Computed properties of Mn3Co4Pt3 (P3m1)

This crystal was modelled from Fe3Co4Pd3 (P3m1; itself made from Co by substitution) by replacing Pd by Pt, then replacing Fe by Mn.

The geometry is from PBEsol (our DFT code, 420 eV cutoff) under symmetry constraints. Single-point runs followed with r2SCAN (VASP). Values from the machine-learned potential MACE-MPA-0 follow a separate relaxation.

Computing times, on virtual CPUs of a shared AMD EPYC server
Method | k-points | One run
PBEsol (our DFT code) | 14×14×2 | 2.2 min on 2 CPUs
r2SCAN (VASP) | 14×14×2 | not given
MACE-MPA-0 | n/a | under 1 s on 1 CPU
PBEsol+DMFT (w2dynamics) | 20×20×2 | not given
One run is the wall time to compute the 10-atom cell from scratch, at fixed geometry with those k-points, plus any analysis of its bands, orbitals and charges, which differs between methods. DMFT's k-points and times are for primitive cells, which can have fewer atoms, and one run covers its bands and all the iterations of its loop.

The formation energy's elemental references include antiferromagnetic fcc Mn. The spins were started parallel, and another order may lie lower. A review of the runs doubts the spin moment per atom, formation energy and volume per atom from PBEsol (our DFT code), as the run may have ended in a false, metastable or unconverged electronic or spin state.

Property | Method and value
Formation energy (eV/atom) | PBEsol gives 0.034, MACE-MPA-0 gives 0.004
Spin moment per atom (μB) | PBEsol gives 0.62, r2SCAN gives 1.78
Volume per atom (Å³) | PBEsol gives 12.03, MACE-MPA-0 gives 12.96
Bulk modulus (GPa) | MACE-MPA-0 gives 160

It has no band gap in PBEsol, and the states at the Fermi level are mainly Co d and Mn d. In VASP, PBEsol converged to another spin state. With 18×18×3 k-points in place of 14×14×2, PBEsol gives a spin moment per atom of 0.67 μB. The hybrid HSE06 in our DFT code has no result, as its electronic state failed the program's own checks. Dynamical mean-field theory (PBEsol+DMFT in w2dynamics; U = 7.3 eV and J = 0.88 eV on Co d; U = 6 eV and J = 0.76 eV on Mn d) describes the paramagnet at 600 K. Such results depend on U and J. The paramagnet is a metal whose quasiparticles are damped, so its mass enhancement is rough. It has a mass enhancement of 2.4 and unscreened d moments of up to 1.3 μB.

At 0 K, MACE-MPA-0 finds no imaginary vibration at the zone centre. In PBEsol it is unstable against its elements.

The crystal is trigonal, P3m1 (No. 156), with a = 2.602 Å, c = 20.505 Å. Its sites are Mn 1b (1/3, 2/3, 0.6612), 1c (2/3, 1/3, 0.7509), 1b (1/3, 2/3, 0.8461); Co 1c (2/3, 1/3, 0.1470), 1c (2/3, 1/3, 0.3585), 1b (1/3, 2/3, 0.4493), 1c (2/3, 1/3, 0.9360); Pt 1b (1/3, 2/3, 0.0422), 1b (1/3, 2/3, 0.2523), 1c (2/3, 1/3, 0.5565).